LaCrCl2F4 (I4/mmm)

This crystal was modelled from LaCrF6 (Fm-3m) by replacing 33.3% of the F by Cl in an ordered pattern.

HSE06: hybrid DFT (our DFT code), gave the structure
r2SCAN: meta-GGA DFT (our DFT code), relaxed for itself
PBEsol+U: local-orbital DFT (SIESTA; U = 3.5 eV on Cr 3d), relaxed for itself
r2SCAN+rVV10: meta-GGA DFT (our DFT code), relaxed for itself

Computing times, on virtual CPUs of a shared AMD EPYC server
Method | k-points | One run
HSE06 (our DFT code) | 5×5×5 | 58 s on 4 CPUs
r2SCAN (our DFT code) | 5×5×5 | 50 s on 1 CPU
PBEsol+U (SIESTA) | 5×5×5 | not given
r2SCAN+rVV10 (our DFT code) | 5×5×5 | 32 s on 1 CPU
RS-DDH (our DFT code) | 3×3×3 | 60 s on 1 CPU
PBEsol+DMFT (w2dynamics) | 6×6×6 | not given
One run is the wall time to compute the 8-atom cell from scratch, at fixed geometry with those k-points, plus any analysis of its bands, orbitals and charges, which differs between methods. One run of RS-DDH (our DFT code) leaves out the run for its permittivity. DMFT's k-points and times are for primitive cells, which can have fewer atoms, and one run covers its bands and all the iterations of its loop.

Bulk LaCrCl2F4 was computed with parallel spins. At its relaxed geometry under PBEsol, the lower of two antiparallel starts ends within 15 meV per magnetic atom, so the true order is left open.

data_LaCrCl2F4
_symmetry_space_group_name_H-M 'I4/mmm'
_symmetry_Int_Tables_number 139
_cell_length_a 5.959
_cell_length_b 5.959
_cell_length_c 10.343
_cell_angle_alpha 90
_cell_angle_beta 90
_cell_angle_gamma 90
loop_
_atom_site_label
_atom_site_fract_x
_atom_site_fract_y
_atom_site_fract_z
F1 0.2741 0.2741 0
Cl1 0 0 0.2722
Cr1 0 0 0.5
La1 0 0 0

La has 2 Cl at 2.82 and 4 F at 2.31 Å; Cr has 2 Cl at 2.36 and 4 F at 1.90 Å.

Method | Band gap (eV) | Formation energy (eV/atom) | Spin moment per atom (μB) | Volume per atom (Å³)
HSE06 | 4.08 | −3.090 | 0.38 | 22.95
r2SCAN | 2.53 | −3.153 | 0.38 | 22.95
PBEsol+U | 2.16 | n/a | 0.38 | 22.59
r2SCAN+rVV10 | 2.54 | −3.163 | 0.38 | 22.74

The hybrid RS-DDH in our DFT code disagrees on the band gap, giving 5.76 eV. mBJ in the program VASP has no result, as it failed a test of convergence. Dynamical mean-field theory (PBEsol+DMFT in w2dynamics; U = 5.7 eV and J = 0.7 eV on Cr d; a static U of 4 eV on Cl p and 12 eV on F p; no 4f states) describes the paramagnet at 600 K. Such results depend on U and J, and a gap is typically 0.6 eV off. The paramagnet is an insulator, whose states are 69% Cr d just below the gap and 79% just above. It has a gap of about 3.1 eV and unscreened d moments of up to 3.0 μB.

At 0 K, PBEsol in our DFT code finds a vibration that is very soft or unstable.